Relaxed structures: CdSnP2

In CdSnP2, one Sn atom in 8 was replaced by Sb or Bi. All runs used one cell of 32 atoms, in which the atoms and the lattice relaxed.

Sb substituting for Sn in CdSnP2 (I-42d), 1 in 8, relaxed in r2SCAN (VASP):
{"group": "I-4", "cell": {"a": 8.414, "c": 23.266}, "sites": [["Cd", "4e", 0, 0, 0.2517], ["Cd", "4f", 0, 0.5, 0.5013], ["Cd", "8g", 0.2489, 0.7501, 0.8746], ["P", "8g", 0.002, 0.7477, 0.1888], ["P", "8g", 0.0045, 0.2449, 0.9373], ["P", "8g", 0.005, 0.2531, 0.4361], ["P", "8g", 0.0054, 0.7447, 0.6869], ["Sb", "2b", 0, 0, 0.5], ["Sn", "2a", 0, 0, 0], ["Sn", "2c", 0, 0.5, 0.25], ["Sn", "2d", 0, 0.5, 0.75], ["Sn", "8g", 0.2463, 0.7515, 0.1259]]}

Sb substituting for Sn in CdSnP2 (I-42d), 1 in 8, relaxed in PBEsol (VASP):
{"group": "I-4", "cell": {"a": 8.357, "c": 23.181}, "sites": [["Cd", "4e", 0, 0, 0.2514], ["Cd", "4f", 0, 0.5, 0.5014], ["Cd", "8g", 0.249, 0.7499, 0.8747], ["P", "8g", 0.0002, 0.7492, 0.1886], ["P", "8g", 0.0028, 0.2467, 0.9373], ["P", "8g", 0.0031, 0.2545, 0.4363], ["P", "8g", 0.0035, 0.7468, 0.687], ["Sb", "2b", 0, 0, 0.5], ["Sn", "2a", 0, 0, 0], ["Sn", "2c", 0, 0.5, 0.25], ["Sn", "2d", 0, 0.5, 0.75], ["Sn", "8g", 0.2467, 0.7512, 0.1258]]}

Bi substituting for Sn in CdSnP2 (I-42d), 1 in 8, spin-polarized, relaxed in r2SCAN (VASP):
{"group": "I-4", "cell": {"a": 8.42, "c": 23.364}, "sites": [["Bi", "2b", 0, 0, 0.5], ["Cd", "4e", 0, 0, 0.2535], ["Cd", "4f", 0, 0.5, 0.5016], ["Cd", "8g", 0.2475, 0.7515, 0.8737], ["P", "8g", 0.0019, 0.7497, 0.19], ["P", "8g", 0.0044, 0.2444, 0.9372], ["P", "8g", 0.0048, 0.2607, 0.4336], ["P", "8g", 0.0062, 0.7434, 0.6865], ["Sn", "2a", 0, 0, 0], ["Sn", "2c", 0, 0.5, 0.25], ["Sn", "2d", 0, 0.5, 0.75], ["Sn", "8g", 0.244, 0.7526, 0.1265]]}

Bi substituting for Sn in CdSnP2 (I-42d), 1 in 8, spin-polarized, relaxed in PBEsol (VASP):
{"group": "I-4", "cell": {"a": 8.363, "c": 23.284}, "sites": [["Bi", "2b", 0, 0, 0.5], ["Cd", "4e", 0, 0, 0.2533], ["Cd", "4f", 0, 0.5, 0.5018], ["Cd", "8g", 0.2477, 0.7514, 0.8738], ["P", "8g", 0.0002, 0.7513, 0.19], ["P", "8g", 0.0027, 0.2461, 0.9371], ["P", "8g", 0.0029, 0.2623, 0.4339], ["P", "8g", 0.0043, 0.7453, 0.6865], ["Sn", "2a", 0, 0, 0], ["Sn", "2c", 0, 0.5, 0.25], ["Sn", "2d", 0, 0.5, 0.75], ["Sn", "8g", 0.2442, 0.7523, 0.1264]]}
